Relaxed structures: TiPd

Shear strain was applied to TiPd between [001] and [100]. The strain is the decrease of the right angle between them, in hundredths of a radian. Only the atoms relaxed in the strained cells.

TiPd (Pmma), relaxed in r2SCAN+SOC (our DFT code):
{"group": "Pmma", "cell": {"a": 4.564, "b": 2.774, "c": 4.875}, "sites": [["Pd", "2f", 0.25, 0.5, 0.3125], ["Ti", "2e", 0.25, 0, 0.7961]]}

TiPd (Pmma), +1.12% shear strain between [001] and [100], relaxed in r2SCAN (our DFT code):
{"group": "P2/m", "cell": {"a": 4.561, "b": 2.778, "c": 4.875, "beta": 90.64}, "sites": [["Pd", "2n", 0.2515, 0.5, 0.6878], ["Ti", "2m", 0.2486, 0, 0.2042]]}

TiPd (Pmma), +1.12% shear strain between [001] and [100], relaxed in PBEsol (our DFT code):
{"group": "P2/m", "cell": {"a": 4.53, "b": 2.754, "c": 4.839, "beta": 90.64}, "sites": [["Pd", "2n", 0.2514, 0.5, 0.6868], ["Ti", "2m", 0.2487, 0, 0.2014]]}

TiPd (Pmma), +1.12% shear strain between [001] and [100], relaxed in r2SCAN+SOC (our DFT code):
{"group": "P2/m", "cell": {"a": 4.564, "b": 2.774, "c": 4.876, "beta": 90.64}, "sites": [["Pd", "2n", 0.2514, 0.5, 0.6876], ["Ti", "2m", 0.2488, 0, 0.204]]}

TiPd (Pmma), +1.12% shear strain between [001] and [100], relaxed in OFR2 (VASP):
{"group": "P2/m", "cell": {"a": 4.547, "b": 2.759, "c": 4.844, "beta": 90.64}, "sites": [["Pd", "2n", 0.2513, 0.5, 0.6877], ["Ti", "2m", 0.2489, 0, 0.2031]]}

TiPd (Pmma), +1.12% shear strain between [001] and [100], relaxed in HSE06 (our DFT code):
{"group": "P2/m", "cell": {"a": 4.565, "b": 2.762, "c": 4.875, "beta": 90.64}, "sites": [["Pd", "2n", 0.2515, 0.5, 0.688], ["Ti", "2m", 0.249, 0, 0.2059]]}

TiPd (Pmma), +2.25% shear strain between [001] and [100], relaxed in r2SCAN (our DFT code):
{"group": "P2/m", "cell": {"a": 4.561, "b": 2.778, "c": 4.875, "beta": 91.29}, "sites": [["Pd", "2n", 0.2529, 0.5, 0.688], ["Ti", "2m", 0.2474, 0, 0.2043]]}

TiPd (Pmma), +2.25% shear strain between [001] and [100], relaxed in PBEsol (our DFT code):
{"group": "P2/m", "cell": {"a": 4.531, "b": 2.754, "c": 4.839, "beta": 91.29}, "sites": [["Pd", "2n", 0.2526, 0.5, 0.687], ["Ti", "2m", 0.2475, 0, 0.2015]]}

TiPd (Pmma), +2.25% shear strain between [001] and [100], relaxed in r2SCAN+SOC (our DFT code):
{"group": "P2/m", "cell": {"a": 4.564, "b": 2.774, "c": 4.876, "beta": 91.29}, "sites": [["Pd", "2n", 0.2527, 0.5, 0.6878], ["Ti", "2m", 0.2476, 0, 0.2041]]}

TiPd (Pmma), +2.25% shear strain between [001] and [100], relaxed in OFR2 (VASP):
{"group": "P2/m", "cell": {"a": 4.547, "b": 2.759, "c": 4.844, "beta": 91.29}, "sites": [["Pd", "2n", 0.2525, 0.5, 0.6879], ["Ti", "2m", 0.2478, 0, 0.2032]]}

TiPd (Pmma), +2.25% shear strain between [001] and [100], relaxed in HSE06 (our DFT code):
{"group": "P2/m", "cell": {"a": 4.565, "b": 2.762, "c": 4.875, "beta": 91.29}, "sites": [["Pd", "2n", 0.2528, 0.5, 0.6882], ["Ti", "2m", 0.248, 0, 0.2061]]}

TiPd (Pmma), +3.38% shear strain between [001] and [100], relaxed in r2SCAN (our DFT code):
{"group": "P2/m", "cell": {"a": 4.562, "b": 2.778, "c": 4.876, "beta": 91.94}, "sites": [["Pd", "2n", 0.2542, 0.5, 0.6883], ["Ti", "2m", 0.2462, 0, 0.2045]]}

TiPd (Pmma), +3.38% shear strain between [001] and [100], relaxed in PBEsol (our DFT code):
{"group": "P2/m", "cell": {"a": 4.531, "b": 2.754, "c": 4.839, "beta": 91.94}, "sites": [["Pd", "2n", 0.2537, 0.5, 0.6873], ["Ti", "2m", 0.2464, 0, 0.2017]]}

TiPd (Pmma), +3.38% shear strain between [001] and [100], relaxed in r2SCAN+SOC (our DFT code):
{"group": "P2/m", "cell": {"a": 4.564, "b": 2.774, "c": 4.876, "beta": 91.94}, "sites": [["Pd", "2n", 0.254, 0.5, 0.6882], ["Ti", "2m", 0.2465, 0, 0.2043]]}

TiPd (Pmma), +3.38% shear strain between [001] and [100], relaxed in OFR2 (VASP):
{"group": "P2/m", "cell": {"a": 4.547, "b": 2.759, "c": 4.845, "beta": 91.94}, "sites": [["Pd", "2n", 0.2535, 0.5, 0.6883], ["Ti", "2m", 0.2469, 0, 0.2034]]}

TiPd (Pmma), +3.38% shear strain between [001] and [100], relaxed in HSE06 (our DFT code):
{"group": "P2/m", "cell": {"a": 4.565, "b": 2.762, "c": 4.875, "beta": 91.94}, "sites": [["Pd", "2n", 0.254, 0.5, 0.6885], ["Ti", "2m", 0.2472, 0, 0.2063]]}

TiPd (Pmma), +3.38% shear strain between [001] and [100], relaxed in optB88-vdW (SIESTA):
{"group": "P2/m", "cell": {"a": 4.583, "b": 2.806, "c": 4.861, "beta": 91.94}, "sites": [["Pd", "2n", 0.2542, 0.5, 0.6918], ["Ti", "2m", 0.2457, 0, 0.2041]]}
